Relaxed structures from a DFT study of Ru on Ge's site in GeO2 (P3121)

They can include metastable forms and reference structures, such as a clean host or a free molecule. Learned potentials proposed many of the starting structures, and made any amorphous part.

A periodic cell (Ge23O48Ru, charge +1, net moment 3 μB), relaxed in HSE06:
72
Lattice="-4.9875 -8.6387 0 -9.9751 0 0 0 0 -11.3487" pbc="T T T"
Ge -11.071 -1.997 -11.309
O -6.732 -0.364 -10.929
O -9.205 -4.757 -10.813
O -4.23 -4.646 -10.848
O -1.67 -0.445 -10.79
O -13.652 -7.272 -10.137
O -8.735 -7.368 -9.999
O -6.212 -2.929 -9.967
O -11.217 -3.064 -9.936
Ge -5.225 -4.28 -9.455
Ru -7.825 -0.103 -9.495
Ge -2.712 -0.013 -9.461
Ge -10.219 -4.399 -9.449
O -11.243 -5.733 -8.981
O -6.242 -5.6 -8.978
O -3.741 -1.312 -8.947
O -8.741 -1.463 -8.74
O -6.713 -8.206 -8.099
O -4.234 -3.901 -8.081
O -11.796 -8.32 -8.046
O -9.251 -4.07 -8.025
Ge -11.119 -6.726 -7.561
Ge -6.138 -6.653 -7.586
Ge -3.618 -2.362 -7.561
Ge -8.63 -2.599 -7.363
O -4.49 -6.885 -7.08
O -9.497 -6.998 -7.031
O -1.982 -2.595 -7.028
O -6.963 -2.737 -6.945
O -11.98 -6.072 -6.213
O -7.011 -6.014 -6.229
O -4.488 -1.695 -6.208
O -9.474 -1.826 -6.074
Ge -8.638 -6.276 -5.685
Ge -3.65 -6.271 -5.681
Ge -6.097 -1.97 -5.628
Ge -1.176 -1.96 -5.623
O -9.239 -4.715 -5.195
O -4.234 -4.725 -5.152
O -6.777 -0.439 -5.168
O -1.743 -0.391 -5.159
O -13.758 -7.346 -4.32
O -8.748 -7.314 -4.292
O -11.289 -3.026 -4.257
O -6.196 -2.977 -4.22
Ge -12.726 -8.634 -3.781
Ge -7.719 -8.615 -3.785
Ge -10.204 -4.301 -3.796
Ge -5.194 -4.315 -3.757
O -11.193 -5.645 -3.327
O -6.254 -5.601 -3.276
O -3.716 -1.317 -3.286
O -8.767 -1.273 -3.206
O -11.719 -8.21 -2.421
O -6.736 -8.215 -2.405
O -9.214 -3.898 -2.418
O -4.19 -3.916 -2.383
Ge -11.06 -6.678 -1.942
Ge -6.125 -6.671 -1.915
Ge -8.598 -2.371 -1.871
Ge -3.555 -2.366 -1.912
O -9.439 -6.932 -1.383
O -4.46 -6.862 -1.438
O -6.943 -2.607 -1.382
O -1.928 -2.611 -1.357
O -11.914 -5.941 -0.601
O -6.946 -6.039 -0.516
O -4.42 -1.679 -0.55
O -9.403 -1.768 -0.433
Ge -3.591 -6.114 -0.146
Ge -6.046 -1.961 -0.054
Ge -8.587 -6.288 -0.009

A periodic cell (Ge23O48Ru, charge +4), relaxed in DD-RSH-CAM:
72
Lattice="-4.9875 -8.6387 0 -9.9751 0 0 0 0 -11.3487" pbc="T T T"
Ge -8.665 -6.296 -11.329
Ge -11.088 -1.975 -11.262
O -4.158 -4.483 -10.895
O -9.241 -4.766 -10.799
O -1.74 -0.461 -10.786
O -6.768 -0.488 -10.732
O -8.736 -7.353 -9.975
O -6.244 -3.015 -9.999
O -13.724 -7.518 -9.935
O -11.086 -2.971 -9.858
Ge -5.18 -4.308 -9.507
Ge -2.74 -0.003 -9.459
Ge -10.18 -4.354 -9.44
Ru -7.748 -0.039 -9.439
O -6.076 -5.696 -9.09
O -11.227 -5.676 -8.988
O -8.615 -1.28 -8.926
O -3.769 -1.276 -8.944
O -11.778 -8.151 -8.156
O -6.719 -8.192 -8.134
O -4.288 -3.867 -8.126
O -9.227 -4.202 -8.001
Ge -6.096 -6.671 -7.669
Ge -3.696 -2.344 -7.597
Ge -11.078 -6.479 -7.504
O -4.498 -6.876 -7.064
O -2.108 -2.604 -7.019
O -9.569 -6.988 -6.939
Ge -8.693 -3.373 -6.621
O -7.053 -2.951 -6.642
O -7.033 -5.976 -6.389
O -4.612 -1.685 -6.3
O -12.05 -5.98 -6.235
O -9.57 -1.993 -6.163
Ge -8.539 -6.369 -5.713
Ge -3.684 -6.265 -5.677
Ge -1.252 -1.99 -5.681
Ge -6.099 -2 -5.538
O -9.101 -4.655 -5.318
O -1.733 -0.438 -5.161
O -4.233 -4.753 -5.067
O -6.828 -0.501 -5.15
O -11.304 -3.107 -4.355
O -13.722 -7.325 -4.341
O -8.598 -7.288 -4.292
O -5.992 -2.886 -4.057
Ge -12.749 -8.629 -3.794
Ge -10.184 -4.277 -3.85
Ge -2.663 -0.006 -3.791
Ge -5.21 -4.355 -3.733
O -10.921 -5.772 -3.544
O -3.628 -1.352 -3.291
O -6.3 -5.555 -3.237
O -8.78 -1.252 -3.23
O -9.218 -3.848 -2.518
O -6.717 -8.216 -2.42
O -11.786 -8.147 -2.447
O -4.133 -3.98 -2.256
Ge -11.06 -6.648 -2.059
Ge -6.227 -6.665 -1.906
Ge -8.685 -2.33 -1.909
Ge -3.546 -2.274 -1.872
O -4.572 -6.66 -1.415
O -7.057 -2.579 -1.385
O -9.59 -6.965 -1.266
O -2.024 -2.651 -1.222
O -12.022 -5.67 -0.989
Ge -3.692 -5.28 -0.969
O -7.082 -6.036 -0.575
O -4.558 -1.667 -0.623
O -9.483 -1.759 -0.497
Ge -6.084 -2.154 -0.094

A periodic cell (Ge23O48Ru, charge +3, net moment 1 μB), relaxed in DD-RSH-CAM:
72
Lattice="-4.9875 -8.6387 0 -9.9751 0 0 0 0 -11.3487" pbc="T T T"
Ge -8.664 -6.284 -11.318
Ge -11.072 -1.982 -11.257
O -4.168 -4.493 -10.886
O -9.251 -4.769 -10.775
O -1.728 -0.464 -10.79
O -6.738 -0.44 -10.825
O -8.735 -7.37 -9.993
O -6.229 -2.971 -9.981
O -13.659 -7.452 -9.941
O -11.088 -2.977 -9.857
Ge -7.711 -8.637 -9.463
Ge -5.192 -4.28 -9.51
Ge -10.177 -4.348 -9.4
Ru -7.764 -0.109 -9.446
O -6.108 -5.649 -9.061
O -11.23 -5.635 -8.932
O -3.733 -1.28 -8.936
O -8.833 -1.163 -8.863
O -11.715 -8.217 -8.126
O -6.734 -8.163 -8.128
O -4.266 -3.864 -8.136
O -9.138 -4.125 -8.037
Ge -6.099 -6.647 -7.661
Ge -3.669 -2.351 -7.599
Ge -11.139 -6.624 -7.55
O -9.563 -6.967 -6.99
O -4.515 -6.859 -7.042
O -2.08 -2.609 -7.008
Ge -8.679 -3.35 -6.613
O -7.033 -2.959 -6.589
O -7.037 -5.978 -6.363
O -4.572 -1.706 -6.284
O -12.029 -6.047 -6.226
O -9.557 -1.995 -6.091
Ge -8.572 -6.368 -5.743
Ge -3.66 -6.287 -5.669
Ge -1.25 -1.993 -5.655
Ge -6.065 -1.991 -5.524
O -9.122 -4.652 -5.327
O -6.778 -0.491 -5.124
O -1.747 -0.443 -5.148
O -4.203 -4.777 -5.037
O -13.728 -7.362 -4.34
O -8.63 -7.296 -4.32
O -11.314 -3.105 -4.326
O -5.934 -2.871 -4.04
Ge -12.729 -8.637 -3.783
Ge -7.674 -8.632 -3.789
Ge -10.183 -4.279 -3.849
Ge -5.188 -4.357 -3.717
O -10.931 -5.765 -3.528
O -3.629 -1.343 -3.263
O -6.317 -5.527 -3.229
O -8.729 -1.284 -3.226
O -9.196 -3.863 -2.528
O -6.738 -8.186 -2.425
O -11.773 -8.142 -2.438
O -4.119 -3.987 -2.242
Ge -11.058 -6.642 -2.042
Ge -6.236 -6.642 -1.903
Ge -8.639 -2.358 -1.898
Ge -3.555 -2.275 -1.844
O -4.572 -6.648 -1.45
O -7.029 -2.616 -1.351
O -9.56 -6.924 -1.291
O -2.022 -2.651 -1.214
O -12.019 -5.669 -0.976
Ge -3.691 -5.29 -0.944
O -7.072 -6.029 -0.554
O -4.549 -1.666 -0.601
O -9.479 -1.773 -0.517
Ge -6.117 -2.03 -0.049

A periodic cell (Ge23O48Ru, charge +2, net moment 2 μB), relaxed in DD-RSH-CAM:
72
Lattice="-4.9875 -8.6387 0 -9.9751 0 0 0 0 -11.3487" pbc="T T T"
Ge -8.715 -6.276 -11.311
Ge -6.169 -2.009 -11.341
Ge -1.154 -1.954 -11.292
O -4.261 -4.504 -10.865
O -9.294 -4.75 -10.794
O -6.735 -0.426 -10.792
O -1.794 -0.44 -10.819
O -8.736 -7.326 -9.952
O -13.766 -7.386 -9.934
O -11.172 -2.964 -9.904
O -6.251 -2.962 -9.924
Ru -12.757 -8.554 -9.439
Ge -7.706 -8.6 -9.443
Ge -10.199 -4.283 -9.418
Ge -5.209 -4.246 -9.435
O -11.187 -5.577 -8.862
O -6.132 -5.592 -8.944
O -3.707 -1.242 -8.876
O -8.627 -1.319 -8.804
O -6.657 -8.159 -8.155
O -11.684 -8.142 -8.088
O -9.151 -3.891 -8.104
O -4.199 -3.834 -8.122
Ge -6.068 -6.656 -7.587
Ge -3.571 -2.337 -7.56
Ge -11.033 -6.588 -7.498
Ge -8.535 -2.463 -7.421
O -9.444 -6.915 -7
O -4.446 -6.865 -7.047
O -1.961 -2.599 -7.036
O -6.926 -2.639 -6.898
O -11.957 -6.075 -6.166
O -6.938 -6.084 -6.221
O -9.457 -1.757 -6.178
O -4.433 -1.757 -6.185
Ge -8.537 -6.327 -5.652
Ge -11.083 -2.004 -5.671
Ge -13.571 -6.337 -5.65
Ge -6.013 -1.986 -5.58
O -9.115 -4.797 -5.131
O -6.678 -0.499 -5.062
O -1.722 -0.503 -5.127
O -4.16 -4.841 -5.003
O -13.711 -7.442 -4.35
O -8.692 -7.426 -4.334
O -11.168 -3.089 -4.346
O -6.041 -3.003 -4.179
Ge -10.148 -4.361 -3.828
Ge -5.228 -4.427 -3.751
Ge -7.717 -0.061 -3.761
Ge -2.735 -0.098 -3.814
O -11.137 -5.691 -3.388
O -6.345 -5.607 -3.257
O -3.687 -1.446 -3.278
O -8.701 -1.359 -3.235
O -6.818 -8.26 -2.424
O -11.809 -8.176 -2.388
O -9.272 -3.915 -2.415
O -4.202 -4.046 -2.235
Ge -11.153 -6.652 -1.97
Ge -6.315 -6.712 -1.924
Ge -8.677 -2.404 -1.875
Ge -3.625 -2.343 -1.836
O -4.659 -6.706 -1.435
O -7.076 -2.636 -1.283
O -9.643 -6.945 -1.242
O -2.079 -2.671 -1.221
Ge -3.793 -5.35 -0.901
O -12.133 -5.766 -0.837
O -7.137 -6.049 -0.587
O -4.598 -1.712 -0.59
O -9.541 -1.732 -0.545

A periodic cell (Ge23O48Ru, charge +1, net moment 1 μB), relaxed in DD-RSH-CAM:
72
Lattice="-4.9875 -8.6387 0 -9.9751 0 0 0 0 -11.3487" pbc="T T T"
Ge -13.547 -6.345 -11.335
O -6.822 -0.512 -10.92
O -4.203 -4.863 -10.757
O -9.224 -4.803 -10.823
O -1.694 -0.452 -10.778
O -8.705 -7.38 -10.025
O -11.201 -3.043 -10.02
O -6.17 -3.037 -10.031
O -13.58 -7.384 -9.91
Ge -7.687 -8.637 -9.456
Ge -10.217 -4.341 -9.513
Ge -5.196 -4.344 -9.456
Ru -7.624 -0.166 -9.348
O -11.227 -5.605 -8.93
O -6.214 -5.6 -8.896
O -3.71 -1.28 -8.925
O -8.863 -1.305 -8.85
O -11.522 -8.193 -8.122
O -6.739 -8.169 -8.1
O -9.249 -3.922 -8.139
O -4.248 -3.857 -8.114
Ge -3.644 -2.347 -7.579
Ge -6.123 -6.668 -7.549
Ge -11.046 -6.581 -7.54
Ge -8.703 -2.465 -7.471
O -7.044 -2.501 -7.078
O -4.511 -6.922 -7.009
O -9.454 -6.839 -7.013
O -2.048 -2.575 -6.998
O -4.553 -1.723 -6.261
O -12.003 -6.091 -6.227
O -6.983 -6.019 -6.206
O -9.554 -1.801 -6.163
Ge -3.641 -6.296 -5.662
Ge -6.142 -1.975 -5.687
Ge -8.586 -6.236 -5.648
Ge -1.209 -1.971 -5.627
O -4.222 -4.778 -5.133
O -9.247 -4.733 -5.144
O -6.778 -0.482 -5.144
O -1.753 -0.435 -5.115
O -6.234 -3.084 -4.383
O -13.684 -7.353 -4.313
O -8.693 -7.306 -4.313
O -11.266 -3.053 -4.3
Ge -7.699 -8.592 -3.769
Ge -10.22 -4.311 -3.781
Ge -5.196 -4.32 -3.792
Ge -7.707 -0.006 -3.775
O -3.713 -1.247 -3.256
O -11.19 -5.615 -3.24
O -6.149 -5.614 -3.205
O -8.72 -1.265 -3.209
O -11.681 -8.202 -2.46
O -9.234 -3.86 -2.452
O -4.229 -3.826 -2.46
O -6.724 -8.171 -2.421
Ge -11.074 -6.696 -1.912
Ge -6.087 -6.683 -1.862
Ge -8.62 -2.365 -1.896
Ge -3.594 -2.328 -1.931
O -9.467 -6.92 -1.363
O -6.994 -2.627 -1.394
O -1.994 -2.551 -1.363
O -4.501 -6.988 -1.272
O -4.489 -1.732 -0.579
O -11.955 -6.108 -0.548
O -6.98 -6.055 -0.532
O -9.466 -1.784 -0.514
Ge -6.085 -2.037 -0.076
Ge -8.594 -6.306 -0.017
Ge -11.097 -1.959 -0.009

A periodic cell (Ge23O48Ru), relaxed in DD-RSH-CAM:
72
Lattice="-4.9875 -8.6387 0 -9.9751 0 0 0 0 -11.3487" pbc="T T T"
Ge -13.568 -6.364 -11.29
Ge -11.075 -1.977 -11.344
O -6.803 -0.514 -11.02
O -9.232 -4.815 -10.801
O -4.224 -4.838 -10.785
O -1.698 -0.47 -10.792
O -8.695 -7.394 -10.038
O -11.211 -3.068 -10.021
O -6.165 -3.018 -10.043
O -13.678 -7.406 -9.946
Ge -10.22 -4.354 -9.478
Ge -5.197 -4.328 -9.473
Ge -2.685 -0.004 -9.462
Ru -7.571 -0.184 -9.397
O -11.232 -5.615 -8.906
O -6.228 -5.569 -8.893
O -3.685 -1.289 -8.926
O -8.943 -1.205 -8.747
O -11.504 -8.234 -8.05
O -6.755 -8.149 -8.098
O -9.251 -3.904 -8.127
O -4.246 -3.852 -8.123
Ge -6.12 -6.651 -7.561
Ge -3.643 -2.347 -7.576
Ge -11.071 -6.642 -7.538
Ge -8.716 -2.404 -7.512
O -7.055 -2.53 -7.081
O -4.518 -6.904 -7.008
O -9.454 -6.806 -7.013
O -2.052 -2.578 -6.981
O -4.558 -1.723 -6.263
O -11.997 -6.083 -6.211
O -6.976 -6.018 -6.203
O -9.531 -1.877 -6.102
Ge -3.634 -6.295 -5.668
Ge -8.586 -6.225 -5.656
Ge -6.162 -1.969 -5.716
Ge -1.194 -1.993 -5.613
O -4.226 -4.778 -5.142
O -9.238 -4.739 -5.106
O -6.791 -0.483 -5.144
O -1.729 -0.448 -5.109
O -6.226 -3.062 -4.39
O -13.699 -7.357 -4.319
O -8.682 -7.315 -4.331
O -11.288 -3.07 -4.279
Ge -7.681 -8.587 -3.775
Ge -10.23 -4.321 -3.762
Ge -5.196 -4.303 -3.806
Ge -7.717 -0.007 -3.776
O -11.204 -5.617 -3.219
O -6.168 -5.58 -3.211
O -8.721 -1.265 -3.189
O -3.684 -1.242 -3.248
O -11.679 -8.2 -2.474
O -4.196 -3.827 -2.495
O -6.709 -8.145 -2.435
O -9.241 -3.864 -2.438
Ge -11.102 -6.698 -1.886
Ge -6.078 -6.653 -1.87
Ge -8.598 -2.379 -1.887
Ge -3.561 -2.342 -1.938
O -9.483 -6.917 -1.36
O -6.969 -2.674 -1.421
O -1.959 -2.556 -1.372
O -4.487 -6.923 -1.312
O -4.464 -1.766 -0.592
O -11.974 -6.097 -0.534
O -6.994 -6.047 -0.545
O -9.443 -1.81 -0.5
Ge -6.08 -2.025 -0.103
Ge -8.603 -6.308 -0.017

A periodic cell (Ge23O48Ru, charge -1, net moment 1 μB), relaxed in DD-RSH-CAM:
72
Lattice="-4.9875 -8.6387 0 -9.9751 0 0 0 0 -11.3487" pbc="T T T"
Ge -13.61 -6.324 -11.284
Ge -10.997 -2.039 -11.292
O -6.549 -0.301 -11.137
O -4.282 -4.781 -10.831
O -1.606 -0.516 -10.771
O -9.19 -4.833 -10.715
O -8.648 -7.444 -10.09
O -6.138 -2.873 -10.066
O -13.77 -7.388 -9.988
O -11.212 -3.162 -10.013
Ru -7.716 -0.298 -9.561
Ge -5.232 -4.234 -9.513
Ge -2.625 -0.02 -9.481
Ge -10.223 -4.428 -9.395
O -11.229 -5.727 -8.923
O -6.27 -5.475 -8.923
O -3.605 -1.312 -8.939
O -9.112 -1.279 -8.631
O -6.765 -8.087 -8.113
O -4.26 -3.827 -8.148
O -11.682 -8.386 -8.044
O -9.314 -3.978 -8.009
Ge -11.16 -6.837 -7.597
Ge -6.165 -6.571 -7.598
Ge -3.639 -2.341 -7.572
Ge -8.767 -2.431 -7.453
O -9.53 -6.918 -7.029
O -4.578 -6.837 -7.027
O -7.109 -2.652 -7.004
O -2.073 -2.606 -6.921
O -7.069 -5.985 -6.252
O -4.593 -1.686 -6.305
O -12.007 -6.148 -6.248
O -9.522 -1.962 -5.974
Ge -8.675 -6.257 -5.706
Ge -3.642 -6.297 -5.704
Ge -6.186 -1.966 -5.733
Ge -1.198 -2.014 -5.566
O -4.2 -4.766 -5.163
O -9.308 -4.785 -5.097
O -6.823 -0.491 -5.145
O -1.731 -0.452 -5.113
O -13.747 -7.367 -4.357
O -8.702 -7.332 -4.357
O -6.143 -3.002 -4.355
O -11.304 -3.064 -4.209
Ge -12.731 -8.626 -3.789
Ge -7.683 -8.579 -3.787
Ge -5.137 -4.274 -3.812
Ge -10.222 -4.309 -3.721
O -11.219 -5.57 -3.154
O -6.155 -5.525 -3.232
O -3.634 -1.259 -3.232
O -8.73 -1.224 -3.125
O -11.676 -8.156 -2.526
O -6.713 -8.1 -2.459
O -4.081 -3.857 -2.524
O -9.164 -3.845 -2.446
Ge -6.078 -6.608 -1.9
Ge -8.525 -2.365 -1.856
Ge -3.45 -2.378 -1.94
Ge -11.135 -6.685 -1.844
O -9.5 -6.87 -1.357
O -4.483 -6.863 -1.355
O -6.886 -2.599 -1.414
O -1.842 -2.564 -1.37
O -7.006 -6.015 -0.581
O -4.325 -1.824 -0.581
O -12.011 -6.049 -0.522
O -9.353 -1.853 -0.427
Ge -5.978 -1.858 -0.13
Ge -8.598 -6.302 -0.013

A periodic cell (Ge23O48Ru, charge -2, net moment 2 μB), relaxed in DD-RSH-CAM:
72
Lattice="-4.9875 -8.6387 0 -9.9751 0 0 0 0 -11.3487" pbc="T T T"
Ge -8.557 -6.292 -11.328
Ge -11.11 -2.001 -11.313
Ge -6.175 -1.876 -11.259
Ge -13.337 -6.38 -11.127
O -9.137 -4.785 -10.752
O -1.812 -0.529 -10.764
O -6.836 -0.397 -10.823
O -4.115 -4.843 -10.712
O -8.742 -7.414 -10.045
O -11.147 -3.083 -9.993
O -6.14 -3.062 -10.014
Ru -13.275 -8.341 -9.668
Ge -5.172 -4.357 -9.459
Ge -10.127 -4.337 -9.413
Ge -2.803 -0.067 -9.435
O -4.848 -7.68 -9.164
O -11.188 -5.593 -8.956
O -8.659 -1.559 -9.014
O -6.256 -5.529 -8.854
O -3.803 -1.365 -8.921
O -12.049 -8.073 -8.205
O -4.226 -3.902 -8.071
O -7.012 -8.24 -7.996
O -9.235 -3.973 -7.998
Ge -5.982 -6.853 -7.759
Ge -11.248 -6.691 -7.628
Ge -8.571 -2.417 -7.59
Ge -3.658 -2.383 -7.541
O -9.662 -6.98 -7.003
O -2.036 -2.539 -7.008
O -6.996 -2.664 -6.931
O -4.576 -7.006 -6.768
O -6.991 -6.179 -6.417
O -12.058 -5.95 -6.282
O -9.461 -1.779 -6.238
O -4.521 -1.768 -6.183
Ge -8.565 -6.354 -5.825
Ge -11.062 -1.98 -5.69
Ge -3.627 -6.238 -5.604
Ge -6.132 -1.985 -5.631
O -9.078 -4.828 -5.176
O -4.229 -4.726 -5.054
O -6.715 -0.461 -5.1
O -1.635 -0.496 -5.041
O -8.614 -7.373 -4.414
O -11.124 -3.109 -4.395
O -6.209 -3.014 -4.25
O -13.558 -7.253 -4.209
Ge -10.071 -4.353 -3.866
Ge -7.615 -8.59 -3.751
Ge -12.612 -8.591 -3.731
Ge -5.192 -4.286 -3.706
O -11.04 -5.655 -3.336
O -8.647 -1.216 -3.189
O -3.656 -1.201 -3.169
O -6.116 -5.596 -3.118
O -9.175 -3.817 -2.493
O -11.595 -8.156 -2.421
O -6.642 -8.131 -2.407
O -4.221 -3.779 -2.396
Ge -11.031 -6.614 -1.907
Ge -8.586 -2.326 -1.875
Ge -5.963 -6.674 -1.773
Ge -3.646 -2.276 -1.824
O -9.415 -6.837 -1.363
O -7.012 -2.58 -1.274
O -2.037 -2.566 -1.307
O -4.39 -6.912 -1.178
O -11.929 -5.835 -0.696
O -9.537 -1.708 -0.577
O -6.936 -6.086 -0.478
O -4.555 -1.665 -0.514

A periodic cell (Ge23O48Ru, charge -3, net moment 1 μB), relaxed in DD-RSH-CAM:
72
Lattice="-4.9875 -8.6387 0 -9.9751 0 0 0 0 -11.3487" pbc="T T T"
Ge -13.612 -6.352 -11.263
Ge -8.628 -6.174 -11.347
Ge -6.182 -1.821 -11.184
O -1.832 -0.383 -10.887
O -4.274 -4.792 -10.848
O -9.221 -4.667 -10.812
O -6.499 -0.303 -10.513
O -13.741 -7.406 -9.975
O -8.671 -7.253 -10.01
O -6.191 -3.042 -9.96
O -11.168 -2.922 -10.011
Ge -7.724 -8.585 -9.498
Ge -5.181 -4.325 -9.48
Ge -10.148 -4.182 -9.404
O -8.676 -1.644 -9.16
O -11.255 -5.385 -8.963
O -3.701 -1.252 -8.958
Ru -12.54 -8.609 -8.9
O -6.179 -5.594 -8.898
O -6.711 -8.18 -8.177
O -4.161 -3.857 -8.183
O -9.185 -3.933 -8.036
Ge -11.26 -6.78 -7.888
Ge -6.12 -6.684 -7.575
Ge -8.383 -2.394 -7.624
Ge -3.627 -2.333 -7.611
O -7.123 -0.979 -7.335
O -9.602 -6.889 -7.178
O -4.535 -6.945 -6.986
O -2.031 -2.55 -7.043
O -7.124 -3.213 -6.665
O -11.979 -6.074 -6.359
O -9.457 -1.75 -6.323
O -4.575 -1.749 -6.333
O -7.073 -6.188 -6.249
Ge -6.259 -1.905 -5.891
Ge -8.737 -6.334 -5.827
Ge -11.025 -1.978 -5.753
Ge -13.531 -6.282 -5.72
O -4.217 -4.796 -5.163
O -9.215 -4.85 -5.11
O -1.707 -0.502 -5.139
O -6.518 -0.438 -4.954
O -8.756 -7.42 -4.468
O -13.614 -7.343 -4.358
O -11.145 -3.043 -4.392
O -6.072 -2.856 -4.339
Ge -7.701 -8.614 -3.851
Ge -5.195 -4.211 -3.869
Ge -12.611 -8.612 -3.776
Ge -10.163 -4.315 -3.804
O -6.191 -5.485 -3.255
O -8.648 -1.257 -3.275
O -11.185 -5.56 -3.208
O -3.68 -1.215 -3.182
O -6.73 -8.056 -2.539
O -9.2 -3.803 -2.463
O -4.196 -3.824 -2.507
O -11.775 -8.114 -2.349
Ge -6.102 -6.576 -1.933
Ge -8.621 -2.282 -1.899
Ge -3.682 -2.324 -1.867
Ge -11.149 -6.608 -1.841
O -9.527 -6.813 -1.319
O -4.526 -6.846 -1.339
O -2.083 -2.563 -1.296
O -7.084 -2.454 -1.185
O -9.615 -1.57 -0.711
O -7.035 -5.985 -0.608
O -12.046 -5.973 -0.546
O -4.595 -1.734 -0.549
Ge -1.155 -1.888 -0.01

A periodic cell (Ge23O48Ru, charge -4, net moment 2 μB), relaxed in DD-RSH-CAM:
72
Lattice="-4.9875 -8.6387 0 -9.9751 0 0 0 0 -11.3487" pbc="T T T"
Ge -8.636 -6.187 -11.341
Ge -11.048 -1.913 -11.343
Ge -6.139 -1.774 -11.292
Ge -13.65 -6.374 -11.232
O -4.291 -4.78 -10.877
O -1.792 -0.418 -10.892
O -9.221 -4.688 -10.784
O -6.549 -0.252 -10.812
O -8.65 -7.283 -10.024
O -11.163 -2.964 -10.016
O -6.185 -2.987 -10.035
O -13.887 -7.365 -9.928
Ge -7.687 -8.599 -9.508
Ge -5.201 -4.275 -9.525
Ge -10.135 -4.2 -9.361
O -8.798 -1.664 -9.074
O -6.227 -5.511 -8.899
O -11.264 -5.384 -8.926
O -3.674 -1.242 -8.938
Ru -12.629 -8.55 -8.782
O -6.693 -8.142 -8.195
O -4.18 -3.833 -8.213
O -9.142 -4.001 -8.003
Ge -11.352 -6.789 -7.845
Ge -6.147 -6.627 -7.597
Ge -8.354 -2.436 -7.6
Ge -3.622 -2.334 -7.601
O -6.973 -1.182 -7.428
O -9.669 -6.914 -7.15
O -4.589 -6.864 -6.957
O -2.015 -2.547 -7.047
O -7.191 -3.286 -6.508
O -7.127 -6.196 -6.267
O -12.003 -5.981 -6.308
O -9.425 -1.77 -6.28
O -4.546 -1.808 -6.281
Ge -6.263 -1.929 -5.904
Ge -8.784 -6.347 -5.83
Ge -11.005 -1.982 -5.754
Ge -13.561 -6.23 -5.708
O -4.263 -4.75 -5.158
O -1.683 -0.496 -5.154
O -9.262 -4.883 -5.078
O -6.589 -0.416 -5.045
O -8.771 -7.448 -4.475
O -13.643 -7.313 -4.357
O -11.164 -3.043 -4.387
O -6.036 -2.77 -4.268
Ge -7.682 -8.613 -3.87
Ge -12.632 -8.599 -3.82
Ge -10.195 -4.318 -3.778
Ge -5.192 -4.157 -3.838
O -8.662 -1.234 -3.275
O -6.198 -5.425 -3.225
O -3.611 -1.238 -3.185
O -11.221 -5.535 -3.143
O -6.717 -8.024 -2.57
O -9.19 -3.796 -2.476
O -4.109 -3.845 -2.523
O -11.749 -8.119 -2.419
Ge -6.1 -6.553 -1.935
Ge -3.581 -2.354 -1.876
Ge -8.563 -2.289 -1.921
Ge -11.176 -6.634 -1.807
O -9.537 -6.805 -1.321
O -4.53 -6.848 -1.346
O -1.972 -2.572 -1.321
O -7.002 -2.523 -1.289
O -9.524 -1.606 -0.682
O -7.044 -5.996 -0.606
O -4.493 -1.8 -0.557
O -12.077 -6.009 -0.515

A periodic cell (Ge23O48Ru, charge -2, net moment 4 μB), relaxed in DD-RSH-CAM:
72
Lattice="-4.9875 -8.6387 0 -9.9751 0 0 0 0 -11.3487" pbc="T T T"
Ge -13.596 -6.308 -11.306
Ge -11.038 -1.931 -11.343
Ge -6.096 -1.869 -11.313
O -1.732 -0.426 -10.857
O -4.253 -4.771 -10.85
O -9.236 -4.747 -10.809
O -6.605 -0.384 -10.723
O -8.679 -7.343 -10.045
O -11.175 -3.002 -10.024
O -6.216 -3.049 -10.046
O -13.684 -7.295 -9.937
Ge -7.686 -8.631 -9.505
Ge -5.208 -4.312 -9.503
Ge -10.142 -4.24 -9.413
Ru -12.643 -8.594 -8.995
O -8.996 -1.314 -8.963
O -3.688 -1.274 -8.952
O -6.206 -5.583 -8.922
O -11.208 -5.452 -8.882
O -6.729 -8.166 -8.164
O -9.092 -3.82 -8.151
O -4.22 -3.849 -8.175
Ge -11.3 -6.77 -7.733
O -6.987 -1.103 -7.66
Ge -6.163 -6.657 -7.582
Ge -8.424 -2.288 -7.573
Ge -3.641 -2.341 -7.599
O -9.657 -6.957 -7.103
O -4.58 -6.885 -6.974
O -2.043 -2.554 -7.021
O -7.247 -3.144 -6.524
O -12.037 -6.055 -6.281
O -7.128 -6.145 -6.27
O -4.589 -1.768 -6.303
O -9.471 -1.68 -6.271
Ge -8.764 -6.34 -5.786
Ge -6.229 -1.978 -5.784
Ge -3.639 -6.25 -5.677
Ge -11.054 -1.934 -5.737
O -9.308 -4.844 -5.16
O -1.735 -0.449 -5.16
O -4.264 -4.746 -5.146
O -6.73 -0.443 -5.14
O -8.774 -7.402 -4.418
O -11.158 -2.993 -4.371
O -13.68 -7.313 -4.321
O -6.027 -2.809 -4.222
Ge -12.667 -8.608 -3.814
Ge -7.698 -8.599 -3.836
Ge -10.184 -4.283 -3.809
Ge -5.161 -4.192 -3.784
O -11.206 -5.513 -3.192
O -6.172 -5.457 -3.198
O -8.689 -1.223 -3.227
O -3.646 -1.233 -3.189
O -11.692 -8.127 -2.478
O -6.717 -8.056 -2.533
O -9.15 -3.816 -2.51
O -4.095 -3.847 -2.473
Ge -11.119 -6.629 -1.888
Ge -6.099 -6.586 -1.911
Ge -8.551 -2.319 -1.912
Ge -3.561 -2.335 -1.875
O -9.503 -6.846 -1.357
O -4.523 -6.894 -1.315
O -6.957 -2.518 -1.333
O -1.945 -2.542 -1.344
O -12.013 -6.033 -0.56
O -7.018 -6.016 -0.573
O -9.454 -1.715 -0.586
O -4.461 -1.777 -0.532
Ge -8.622 -6.24 -0.01
